Relaxed structures: Mo3VS8

Shear strain was applied to Mo3VS8 between [100] and [001]. The strain is the decrease of the right angle between them, in hundredths of a radian. Indices refer to the conventional cell of the ordered crystal (Imm2). On the hexagonal axes of the simpler crystal in which V and Mo aren't told apart, [001] is of the type <10-10> and [100] is of the type <11-20>. Only the atoms relaxed in the strained cells.

Mo3VS8 (Imm2), relaxed in r2SCAN+D3(BJ):
{"group": "Imm2", "cell": {"a": 3.169, "b": 24.26, "c": 5.498}, "sites": [["Mo", "2a", 0, 0, 0.6644], ["Mo", "4d", 0, 0.2501, 0.334], ["S", "4d", 0, 0.0614, 0.3256], ["S", "4d", 0, 0.186, 0.6669], ["S", "4d", 0, 0.3139, 0.6676], ["S", "4d", 0, 0.4378, 0.3392], ["V", "2b", 0, 0.5, 0.6689]]}

Mo3VS8 (Imm2), +1.5% shear strain between [100] and [001], relaxed in r2SCAN+D3(BJ):
{"group": "Cm", "cell": {"a": 6.306, "b": 24.255, "c": 3.169, "beta": 119.31}, "sites": [["Mo", "2a", 0.1643, 0.5, 0.6645], ["Mo", "4b", 0.3341, 0.2501, 0.3343], ["S", "4b", 0.1669, 0.314, 0.6686], ["S", "4b", 0.1676, 0.1861, 0.6693], ["S", "4b", 0.3256, 0.0614, 0.3238], ["S", "4b", 0.3392, 0.4378, 0.3375], ["V", "2a", 0.1689, 0, 0.6683]]}

Mo3VS8 (Imm2), +1.5% shear strain between [100] and [001], relaxed in PBE+D3(BJ):
{"group": "Cm", "cell": {"a": 6.261, "b": 23.704, "c": 3.148, "beta": 119.31}, "sites": [["Mo", "2a", 0.1653, 0.5, 0.6653], ["Mo", "4b", 0.3341, 0.2501, 0.3345], ["S", "4b", 0.1668, 0.316, 0.6689], ["S", "4b", 0.1678, 0.1841, 0.6698], ["S", "4b", 0.3256, 0.0632, 0.3235], ["S", "4b", 0.3394, 0.4357, 0.3375], ["V", "2a", 0.1673, 0, 0.6666]]}

Mo3VS8 (Imm2), +3% shear strain between [100] and [001], relaxed in r2SCAN+D3(BJ):
{"group": "Cm", "cell": {"a": 6.265, "b": 24.255, "c": 3.169, "beta": 118.66}, "sites": [["Mo", "2a", 0.1644, 0.5, 0.6639], ["Mo", "4b", 0.3341, 0.2501, 0.3353], ["S", "4b", 0.1669, 0.314, 0.671], ["S", "4b", 0.1675, 0.1861, 0.6717], ["S", "4b", 0.3257, 0.0614, 0.3214], ["S", "4b", 0.3392, 0.4378, 0.3352], ["V", "2a", 0.1689, 0, 0.6669]]}

Mo3VS8 (Imm2), +3% shear strain between [100] and [001], relaxed in PBE+D3(BJ):
{"group": "Cm", "cell": {"a": 6.221, "b": 23.704, "c": 3.148, "beta": 118.67}, "sites": [["Mo", "2a", 0.1653, 0.5, 0.6652], ["Mo", "4b", 0.3341, 0.2501, 0.3349], ["S", "4b", 0.1668, 0.316, 0.6708], ["S", "4b", 0.1677, 0.1841, 0.6718], ["S", "4b", 0.3256, 0.0632, 0.3215], ["S", "4b", 0.3395, 0.4357, 0.3355], ["V", "2a", 0.1673, 0, 0.6658]]}

Mo3VS8 (Imm2), +4.5% shear strain between [100] and [001], relaxed in r2SCAN+D3(BJ):
{"group": "Cm", "cell": {"a": 6.224, "b": 24.255, "c": 3.17, "beta": 118.01}, "sites": [["Mo", "2a", 0.165, 0.5, 0.6627], ["Mo", "4b", 0.3334, 0.2501, 0.3369], ["S", "4b", 0.166, 0.314, 0.6739], ["S", "4b", 0.1667, 0.1862, 0.6746], ["S", "4b", 0.3265, 0.0614, 0.3185], ["S", "4b", 0.34, 0.4378, 0.3323], ["V", "2a", 0.1696, 0, 0.6649]]}

Mo3VS8 (Imm2), +4.5% shear strain between [100] and [001], relaxed in PBE+D3(BJ):
{"group": "Cm", "cell": {"a": 6.18, "b": 23.704, "c": 3.148, "beta": 118.01}, "sites": [["Mo", "2a", 0.1656, 0.5, 0.6643], ["Mo", "4b", 0.3338, 0.2501, 0.3363], ["S", "4b", 0.1664, 0.316, 0.6737], ["S", "4b", 0.1673, 0.1842, 0.6747], ["S", "4b", 0.3261, 0.0632, 0.3185], ["S", "4b", 0.3399, 0.4357, 0.3327], ["V", "2a", 0.1675, 0, 0.6641]]}
